Relaxed structures: SiGe

One point defect at a time was put into SiGe: Si vacancy; Ge vacancy; Si interstitial. The perfect cell has 36 atoms. Its lattice was held, and the atoms relaxed.

A neutral Si vacancy in SiGe (P3m1), 36-atom cell, spin-polarized, relaxed in PBE (GPAW):
{"group": "R3m", "cell": {"a": 11.859, "c": 19.573}, "sites": [["Ge", "3a", 0, 0, 0.291], ["Ge", "3a", 0, 0, 0.6107], ["Ge", "3a", 0, 0, 0.9444], ["Ge", "9b", 0.1053, 0.2105, 0.4415], ["Ge", "9b", 0.1105, 0.2211, 0.1119], ["Ge", "9b", 0.1106, 0.2211, 0.7781], ["Ge", "18c", 0.0005, 0.3334, 0.2773], ["Si", "3a", 0, 0, 0.0693], ["Si", "3a", 0, 0, 0.7351], ["Si", "9b", 0.1085, 0.217, 0.2384], ["Si", "9b", 0.1108, 0.2217, 0.5669], ["Si", "9b", 0.111, 0.2221, 0.9026], ["Si", "18c", 0.0027, 0.3358, 0.0692]]}

A neutral Ge vacancy in SiGe (P3m1), 36-atom cell, spin-polarized, relaxed in PBE (GPAW):
{"group": "R3m", "cell": {"a": 11.859, "c": 19.573}, "sites": [["Ge", "3a", 0, 0, 0.6105], ["Ge", "3a", 0, 0, 0.9448], ["Ge", "9b", 0.1095, 0.219, 0.4418], ["Ge", "9b", 0.1101, 0.2203, 0.1147], ["Ge", "9b", 0.1109, 0.2219, 0.7779], ["Ge", "18c", 0.0003, 0.329, 0.2776], ["Si", "3a", 0, 0, 0.0692], ["Si", "3a", 0, 0, 0.3922], ["Si", "3a", 0, 0, 0.7354], ["Si", "9b", 0.0998, 0.1996, 0.2406], ["Si", "9b", 0.1104, 0.2207, 0.5676], ["Si", "9b", 0.111, 0.5555, 0.5695], ["Si", "18c", 0.0001, 0.332, 0.0697]]}

A neutral Si interstitial in SiGe (P3m1), 36-atom cell, relaxed in PBE (GPAW):
37
Lattice="5.9297 -3.4235 6.5243 0 -6.847 -6.5243 5.9297 3.4235 -6.5243" pbc="T T T"
Ge 5.93 -3.334 -11.859
Si 5.93 -0.991 -10.67
Si 3.929 -4.519 -10.618
Si 7.93 -4.519 -10.618
Si 5.93 -5.657 -7.366
Si 3.956 -2.215 -7.381
Si 7.903 -2.215 -7.381
Si 1.929 -5.632 -7.311
Si 9.93 -5.632 -7.311
Si 5.93 1.234 -7.336
Ge 3.953 -4.499 -6.572
Ge 7.906 -4.499 -6.572
Ge 5.93 -1.071 -6.571
Si 5.93 -7.925 -4.101
Si 3.97 -4.497 -4.142
Si 7.89 -4.497 -4.142
Si 1.984 -1.072 -4.099
Si 5.93 -1.093 -4.139
Si 9.875 -1.072 -4.099
Ge 1.995 -5.607 -3.306
Ge 5.93 -5.635 -3.313
Ge 9.864 -5.607 -3.306
Ge 3.967 -2.231 -3.323
Ge 7.892 -2.231 -3.323
Ge 5.93 1.165 -3.282
Si 5.93 -5.633 -0.879
Si 4.056 -2.296 -0.899
Si 7.803 -2.296 -0.899
Ge 2.091 -1.142 -0.055
Ge 9.769 -1.142 -0.055
Si 5.93 -7.847 -0.032
Ge 3.961 -4.534 -0.017
Ge 7.899 -4.534 -0.017
Ge 5.93 -1.08 -0.011
Ge 5.93 -5.564 3.275
Ge 3.996 -2.233 3.283
Ge 7.864 -2.233 3.283
